Mo5S3Se7 (Cm)

The starting structure is that of MoSe2 (R3m), with 3/10 of the Se replaced by S in one ordered arrangement.

Method
Our DFT code relaxed the cell in r2SCAN+D3(BJ), with our DFT code's soft PAW datasets, plane waves to 500 eV, Gaussian smearing of 0.02 eV. That geometry also served for the hybrid HSE06+D3(BJ) (our DFT code).

Computing times, on virtual CPUs of a shared AMD EPYC server
Method | k-points | One run
r2SCAN+D3(BJ) (our DFT code) | 7×7×2 | 84 s on 2 CPUs
r2SCAN+D3(BJ) (VASP) | 7×7×2 | not given
r2SCAN (our DFT code) | 7×7×2 | 98 s on 1 CPU
MS0 (VASP) | 7×7×2 | not given
HISS+SOC (our DFT code) | 4×4×1 | 4.1 min on 6 CPUs
HSE06+D3(BJ) (our DFT code) | 5×5×2 | 1.7 min on 4 CPUs
One run is the wall time to compute the 15-atom cell from scratch, at fixed geometry with those k-points, plus any analysis of its bands, orbitals and charges, which differs between methods. Semilocal runs correct the energies, forces and stresses of HSE06+D3(BJ) (our DFT code) for a coarse k-mesh, and a single run's time leaves them out.

The formation energy's elemental references include the S8 molecule. The HSE06+D3(BJ) k-mesh is coarse, which can put its gap about 0.05 eV off.

Structure
data_Mo5S3Se7
_symmetry_space_group_name_H-M 'Cm'
_symmetry_Int_Tables_number 8
_cell_length_a 15.972
_cell_length_b 3.264
_cell_length_c 11.353
_cell_angle_alpha 90
_cell_angle_beta 92.05
_cell_angle_gamma 90
loop_
_atom_site_label
_atom_site_fract_x
_atom_site_fract_y
_atom_site_fract_z
S1 0.7431 0 0.7443
S2 0.9889 0 0.7864
S3 0.1877 0 0.3885
Se1 0.5778 0 0.5769
Se2 0.7793 0 0.1818
Se3 0.9517 0 0.353
Se4 0.1552 0 0.9521
Se5 0.352 0 0.5587
Se6 0.381 0 0.975
Se7 0.5519 0 0.1522
Mo1 0.3318 0 0.3366
Mo2 0.5348 0 0.9303
Mo3 0.7318 0 0.5336
Mo4 0.9322 0 0.1311
Mo5 0.1324 0 0.7313

Properties
Band gap (eV): r2SCAN+D3(BJ) gives 0.99, HSE06+D3(BJ) gives 1.39
Formation energy (eV/atom): r2SCAN+D3(BJ) gives −0.844
Volume per atom (Å³): r2SCAN+D3(BJ) gives 19.71

In r2SCAN+D3(BJ) the gap is indirect; the valence edge is mainly Mo d; the conduction edge is mainly Mo d. The machine-learned potential PET-OMAD-S+D3(BJ) disagrees on the volume per atom, giving 17.91 Å³.

Experiment
A sample of this composition has been made, with a cell that fits P63/mmc (Nguyen et al., 2018).

Stability
At 0 K, rVV10 in our DFT code finds no imaginary vibration at the zone centre.